Trigonal Mg2CdZn3O6 from first principles

Mg2CdZn3O6 was modelled from MgZnO2 (P3m1; itself made from ZnO by substitution) by replacing 33.3% of the Mg by Cd in an ordered pattern.

Our DFT code relaxed the cell in PBEsol, with our DFT code's soft PAW datasets, plane waves to 420 eV, Gaussian smearing of 0.02 eV. That geometry also served for the hybrid HSE06 (VASP). A copy was also relaxed with the machine-learned potential SevenNet-0.

Computing times, on virtual CPUs of a shared Intel Xeon (Granite Rapids) server
Method | k-points | One run
PBEsol (our DFT code) | 5×5×5 | 57 s on 1 CPU
r2SCAN (our DFT code) | 5×5×5 | 43 s on 1 CPU
HSE06 (VASP) | 3×3×3 | not given
SevenNet-0 | n/a | under 1 s on 1 CPU
One run is the wall time to compute the 12-atom cell from scratch, at fixed geometry with those k-points, plus any analysis of its bands, orbitals and charges, which differs between methods.

data_Mg2CdZn3O6
_symmetry_space_group_name_H-M 'R3'
_symmetry_Int_Tables_number 146
_cell_length_a 5.737
_cell_length_b 5.737
_cell_length_c 15.709
_cell_angle_alpha 90
_cell_angle_beta 90
_cell_angle_gamma 120
loop_
_atom_site_label
_atom_site_fract_x
_atom_site_fract_y
_atom_site_fract_z
O1 0 0 0.3029
O2 0 0 0.9643
O3 0 0 0.6229
O4 0.6411 0.0051 0.1252
Cd1 0 0 0.163
Mg1 0 0 0.8364
Mg2 0 0 0.4955
Zn1 0.6665 0.0074 0.0001

Mg has 4 O at 1.94 to 2.01 Å; Zn has 4 O at 1.97 to 2.01 Å; Cd has 4 O at 2.16 to 2.20 Å.

Property | PBEsol | HSE06 | SevenNet-0
Band gap (eV) | 1.20 | 2.93 | n/a
Formation energy (eV/atom) | −1.780 | n/a | −1.788
Volume per atom (Å³) | 12.44 | n/a | 13.03
Bulk modulus (GPa) | 126 | n/a | 118
Harmonic-mean electron mass (m_e) | 0.203 | n/a | n/a
Shear modulus (GPa) | 37 | n/a | 38

In PBEsol the gap is direct in this ordered cell; the valence edge is mainly O p; the conduction edge is mainly Zn s, O s and Mg s.

At 0 K, PBEsol finds no imaginary vibration at the zone centre. Its PBEsol energy of mixing from MgZnO2 and CdZnO2 in the P3m1 structure is −5 meV/atom.